Relaxed structures: MgZnSe2

In MgZnSe2, one Zn atom in 9 was replaced by Ga or Cd. All runs used one cell of 36 atoms, in which the atoms and the lattice relaxed.

Ga substituting for Zn in MgZnSe2 (P3m1), 1 in 9, spin-polarized, relaxed in PBEsol (VASP):
{"group": "R3m", "cell": {"a": 12.337, "c": 20.114}, "sites": [["Ga", "3a", 0, 0, 0.885], ["Mg", "9b", 0.221, 0.442, 0.3874], ["Mg", "9b", 0.2213, 0.1107, 0.3894], ["Mg", "9b", 0.2218, 0.4436, 0.7225], ["Se", "3a", 0, 0, 0.0115], ["Se", "3a", 0, 0, 0.3438], ["Se", "3a", 0, 0, 0.6793], ["Se", "9b", 0.217, 0.4341, 0.5161], ["Se", "9b", 0.2212, 0.1106, 0.518], ["Se", "9b", 0.222, 0.111, 0.1842], ["Se", "18c", 0.0004, 0.3348, 0.6773], ["Zn", "3a", 0, 0, 0.2219], ["Zn", "3a", 0, 0, 0.5573], ["Zn", "18c", 0.0007, 0.3364, 0.8891]]}

Cd substituting for Zn in MgZnSe2 (P3m1), 1 in 9, relaxed in PBEsol (VASP):
{"group": "R3m", "cell": {"a": 12.322, "c": 20.181}, "sites": [["Cd", "3a", 0, 0, 0.8882], ["Mg", "9b", 0.2211, 0.4423, 0.7239], ["Mg", "9b", 0.2212, 0.4424, 0.3867], ["Mg", "9b", 0.2221, 0.111, 0.3888], ["Se", "3a", 0, 0, 0.0181], ["Se", "3a", 0, 0, 0.344], ["Se", "3a", 0, 0, 0.6778], ["Se", "9b", 0.2156, 0.4312, 0.5142], ["Se", "9b", 0.2216, 0.1108, 0.5172], ["Se", "9b", 0.222, 0.444, 0.8518], ["Se", "18c", 0.0005, 0.3325, 0.0101], ["Zn", "3a", 0, 0, 0.2224], ["Zn", "3a", 0, 0, 0.5563], ["Zn", "18c", 0.0023, 0.3337, 0.2224]]}
